Relaxed structures: InGa2As3

In InGa2As3, every As atom was replaced by P or Sb. Each began in the structure of InGa2As3, and the atoms and the lattice relaxed within its symmetry.

InGa2As3 (I-4m2), relaxed in PBEsol (VASP):
{"group": "I-4m2", "cell": {"a": 4.102, "c": 17.458}, "sites": [["As", "2c", 0, 0.5, 0.25], ["As", "4f", 0, 0.5, 0.5921], ["Ga", "4e", 0, 0, 0.3293], ["In", "2a", 0, 0, 0]]}

InGa2As3 (I-4m2), relaxed in PBE+D3(BJ) (CP2K):
{"group": "I-4m2", "cell": {"a": 4.126, "c": 17.577}, "sites": [["As", "2c", 0, 0.5, 0.25], ["As", "4f", 0, 0.5, 0.5922], ["Ga", "4e", 0, 0, 0.3291], ["In", "2a", 0, 0, 0]]}

InGa2P3 (I-4m2), relaxed in PBE (GPAW):
{"group": "I-4m2", "cell": {"a": 4.009, "c": 17.082}, "sites": [["Ga", "4e", 0, 0, 0.3295], ["In", "2a", 0, 0, 0], ["P", "2c", 0, 0.5, 0.25], ["P", "4f", 0, 0.5, 0.5917]]}

InGa2Sb3 (I-4m2), relaxed in PBEsol (VASP):
{"group": "I-4m2", "cell": {"a": 4.421, "c": 18.752}, "sites": [["Ga", "4e", 0, 0, 0.3298], ["In", "2a", 0, 0, 0], ["Sb", "2c", 0, 0.5, 0.25], ["Sb", "4f", 0, 0.5, 0.591]]}

InGa2Sb3 (I-4m2), relaxed in PBE (GPAW):
{"group": "I-4m2", "cell": {"a": 4.487, "c": 19.029}, "sites": [["Ga", "4e", 0, 0, 0.3299], ["In", "2a", 0, 0, 0], ["Sb", "2c", 0, 0.5, 0.25], ["Sb", "4f", 0, 0.5, 0.5906]]}

InGa2Sb3 (I-4m2), relaxed in PBE+D3(BJ) (CP2K):
{"group": "I-4m2", "cell": {"a": 4.454, "c": 18.905}, "sites": [["Ga", "4e", 0, 0, 0.329], ["In", "2a", 0, 0, 0], ["Sb", "2c", 0, 0.5, 0.25], ["Sb", "4f", 0, 0.5, 0.5913]]}

InGa2P3 (I-4m2), held on the lattice of InGa2As3, relaxed in PBEsol (VASP):
{"group": "I-4m2", "cell": {"a": 4.102, "c": 17.458}, "sites": [["Ga", "4e", 0, 0, 0.3293], ["In", "2a", 0, 0, 0], ["P", "2c", 0, 0.5, 0.25], ["P", "4f", 0, 0.5, 0.5921]]}

InGa2P3 (I-4m2), held on the lattice of InGa2As3, relaxed in PBE (GPAW):
{"group": "I-4m2", "cell": {"a": 4.173, "c": 17.742}, "sites": [["Ga", "4e", 0, 0, 0.3297], ["In", "2a", 0, 0, 0], ["P", "2c", 0, 0.5, 0.25], ["P", "4f", 0, 0.5, 0.5912]]}

InGa2P3 (I-4m2), held on the lattice of InGa2As3, relaxed in PBE+D3(BJ) (CP2K):
{"group": "I-4m2", "cell": {"a": 4.127, "c": 17.577}, "sites": [["Ga", "4e", 0, 0, 0.329], ["In", "2a", 0, 0, 0], ["P", "2c", 0, 0.5, 0.25], ["P", "4f", 0, 0.5, 0.5923]]}
